Relaxed structures: Hf3GeO8

One point defect at a time was put into Hf3GeO8: O vacancy (4-fold site); Hf vacancy. The perfect cell has 24 atoms. Its lattice was held, and the atoms relaxed.

A neutral O vacancy (4-fold site) in Hf3GeO8 (P-43m), 24-atom cell, relaxed in PBE (VASP):
{"group": "R3m", "cell": {"a": 7.157, "c": 17.53}, "sites": [["Ge", "3a", 0, 0, 0.5022], ["Ge", "3a", 0, 0, 0.9813], ["Hf", "9b", 0.1679, 0.3357, 0.3356], ["Hf", "9b", 0.1723, 0.3447, 0.8312], ["O", "3a", 0, 0, 0.1488], ["O", "3a", 0, 0, 0.399], ["O", "3a", 0, 0, 0.6492], ["O", "9b", 0.1952, 0.3904, 0.2012], ["O", "9b", 0.1953, 0.3906, 0.7017], ["O", "9b", 0.2012, 0.4024, 0.9492], ["O", "9b", 0.2036, 0.4072, 0.4553]]}

A neutral Hf vacancy in Hf3GeO8 (P-43m), 24-atom cell, spin-polarized, relaxed in PBE (VASP):
{"group": "I-4m2", "cell": {"a": 7.157, "c": 10.121}, "sites": [["Ge", "4e", 0, 0, 0.2417], ["Hf", "2c", 0, 0.5, 0.25], ["Hf", "8g", 0.2452, 0.2452, 0], ["O", "8i", 0, 0.1908, 0.8711], ["O", "8i", 0, 0.2037, 0.3455], ["O", "8i", 0, 0.282, 0.5944], ["O", "8i", 0, 0.3097, 0.1008]]}
